Monoclinic Ta2W2GeSi7 from first principles

The starting structure is that of WSi2 (I4/mmm), with 1/2 of the W replaced by Ta and 1/8 of the Si replaced by Ge in one ordered arrangement.

How was it computed?
We optimised the atoms and lattice with plane-wave r2SCAN in our DFT code, keeping the symmetry. For comparison we relaxed it with PBEsol (our DFT code) and the machine-learned potential MACE-MPA-0.

Computing times, on virtual CPUs of a shared Intel Xeon (Granite Rapids) server
Method | k-points | One run
r2SCAN (our DFT code) | 7×7×3 | 61 s on 6 CPUs
r2SCAN (VASP) | 7×7×3 | not given
PBEsol (our DFT code) | 7×7×3 | 56 s on 4 CPUs
rSCAN (GPAW) | 7×7×3 | not given
MACE-MPA-0 | n/a | under 1 s on 1 CPU
One run is the wall time to compute the 12-atom cell from scratch, at fixed geometry with those k-points, plus any analysis of its bands, orbitals and charges, which differs between methods.

The density of states is a broadened average over interpolated bands, and can be 20% or more from the value at the Fermi level itself.

Where are the atoms?
data_Ta2W2GeSi7
_symmetry_space_group_name_H-M 'Cm'
_symmetry_Int_Tables_number 8
_cell_length_a 8.008
_cell_length_b 4.607
_cell_length_c 9.191
_cell_angle_alpha 90
_cell_angle_beta 90.01
_cell_angle_gamma 90
loop_
_atom_site_label
_atom_site_fract_x
_atom_site_fract_y
_atom_site_fract_z
Si1 0.6653 0 0.0055
Si2 0.3335 0 0.0021
Si3 0.1662 0 0.7476
Si4 0.665 0 0.4954
Si5 0.3344 0 0.4986
Si6 0.167 0 0.2515
Si7 0.8346 0 0.2514
Ge1 0.8317 0 0.7485
Ta1 0.001 0 0.0018
Ta2 0.4997 0 0.7498
W1 0.0016 0 0.4962
W2 0.5 0 0.2515

What is known of its stability?
At 0 K, MACE-MPA-0 finds no imaginary vibration in a supercell of 48 atoms.

What does the calculation predict?
Method | Formation energy (eV/atom) | Bulk modulus (GPa) | Density of states within 0.4 eV of E_F (states/eV per atom)
r2SCAN | −0.295 | n/a | 0.22
PBEsol | −0.436 | n/a | 0.24
MACE-MPA-0 | −0.334 | 238 | n/a